Computed properties of La4Co2Zn2BC (I4/mmm)

La4Co2Zn2BC was built from La2NiZnC (P4/mmm) by replacing 50% of the C by B in an ordered pattern, then replacing Ni by Co.

Our DFT code relaxed the cell in PBEsol, with our DFT code's soft PAW datasets, plane waves to 420 eV, Gaussian smearing of 0.1 eV. A copy was also relaxed with the machine-learned potential MACE-MPA-0 and r2SCAN (our DFT code).

Computing times, on virtual CPUs of a shared AMD EPYC server
Method | k-points | One run
PBEsol (our DFT code) | 7×7×7 | 53 s on 1 CPU
r2SCAN (our DFT code) | 7×7×7 | 63 s on 1 CPU
MACE-MPA-0 | n/a | under 1 s on 1 CPU
One run is the wall time to compute the 10-atom cell from scratch, at fixed geometry with those k-points, plus any analysis of its bands, orbitals and charges, which differs between methods.

The properties listed below are for a state with no moment on Co. The formation energy's elemental references include diamond-cubic C. The density of states is a broadened average over interpolated bands, and can be 20% or more from the value at the Fermi level itself.

The crystal is tetragonal (I4/mmm). Its primitive cell in JSON:
{"lattice_angstrom": [[5.3053, 0.0, 3.6892], [0.0, 5.3053, 3.6892], [-5.3053, 0.0, 3.6892]], "species": ["B", "C", "Co", "Co", "Zn", "Zn", "La", "La", "La", "La"], "fractional": [[0.25, 0.0, 0.25], [0.75, 0.0, 0.75], [0.9949, 0.0, 0.9949], [0.5051, 0.0, 0.5051], [0.0, 0.5, 0.5], [0.5, 0.5, 0.0], [0.9967, 0.5066, 0.9967], [0.5033, 0.4934, 0.5033], [0.5033, 0.0, 0.9967], [0.9967, 0.0, 0.5033]]}

Property | PBEsol | MACE-MPA-0 | r2SCAN
Formation energy (eV/atom) | −0.156 | −0.216 | −0.184
Volume per atom (Å³) | 20.77 | 21.32 | 21.55
Density of states at E_F (states/eV per atom) | 0.64 | n/a | 0.58
Highest phonon at Γ (cm⁻¹) | 785 | 792 | 763

It has no band gap in PBEsol, and the states at the Fermi level are mainly La d and Co d. PBEsol in the program GPAW has no result, as it didn't converge within the allowed steps.

At 0 K, PBEsol finds it unstable, with imaginary vibration at the zone centre (down to 59i cm⁻¹).